Computed properties of Re2CoAl3 (P4/mmm)

This crystal was modelled from Mn2CoAl3 (P4/mmm) by replacing Mn by Re.

How was it computed?
r2SCAN: meta-GGA DFT (our DFT code), gave the structure
HISS: hybrid DFT (our DFT code), relaxed for itself
PBEsol: plane-wave DFT (our DFT code), relaxed for itself
MACE-MPA-0: machine-learned potential, relaxed for itself

Computing times, on virtual CPUs of a shared AMD EPYC server
Method | k-points | One run
r2SCAN (our DFT code) | 13×13×4 | 36 s on 1 CPU
r2SCAN (VASP) | 13×13×4 | not given
PBEsol (our DFT code) | 13×13×4 | 26 s on 1 CPU
r2SCAN+SOC (VASP) | 13×13×4 | not given
MVS (VASP) | 13×13×4 | not given
r2SCAN (our DFT code, second run) | 13×13×4 | 20 s on 1 CPU
HISS (our DFT code) | 11×11×3 | 52 s on 2 CPUs
MACE-MPA-0 | n/a | under 1 s on 1 CPU
PBEsol+DMFT (w2dynamics) | 16×16×6 | not given
One run is the wall time to compute the 6-atom cell from scratch, at fixed geometry with those k-points, plus any analysis of its bands, orbitals and charges, which differs between methods. DMFT's k-points and times are for primitive cells, which can have fewer atoms, and one run covers its bands and all the iterations of its loop.

A machine-learned potential finds that this structure, once disturbed, distorts and gains at least 22 meV per atom. The properties listed below are for a state with no moment on Co. HISS tends to make a metal's bands too wide and its moments too large, so a GGA is often nearer to measurement. HISS is a doubly range-separated hybrid on PBE, with exact exchange only at middle range. The density of states is a broadened average over interpolated bands, and can be 20% or more from the value at the Fermi level itself.

Where are the atoms?
The crystal is tetragonal (P4/mmm). Its primitive cell in POSCAR format:
Re2CoAl3
1.0
2.9398 0 0
0 2.9398 0
0 0 9.1671
Al Re Co
3 2 1
Direct
0.5 0.5 0.5
0.5 0.5 0.1501
0.5 0.5 0.8499
0 0 0.3265
0 0 0.6735
0 0 0

What does the calculation predict?
Property | r2SCAN | HISS | PBEsol | MACE-MPA-0
Formation energy (eV/atom) | −0.171 | n/a | −0.169 | −0.219
Volume per atom (Å³) | 13.20 | 12.95 | 13.14 | 13.20
Bulk modulus (GPa) | n/a | n/a | 219 | 221
Density of states at E_F (states/eV per atom) | 0.74 | 0.56 | 0.78 | n/a
Highest phonon at Γ (cm⁻¹) | 392 | 401 | 384 | 347

It has no band gap in r2SCAN, and the states at the Fermi level are mainly Re d. It has none in HISS either. The hybrid HSE06 in our DFT code has no result, as its electronic state failed the program's own checks. Dynamical mean-field theory (PBEsol+DMFT in w2dynamics; U = 7.3 eV and J = 0.88 eV on Co d) describes the paramagnet at 600 K. Such results depend on U and J. The paramagnet is a Fermi liquid. It has a mass enhancement of 1.1 and no large unscreened d moment.

What is known of its stability?
At 0 K, r2SCAN finds no imaginary vibration at the zone centre, though HISS finds it unstable against strain.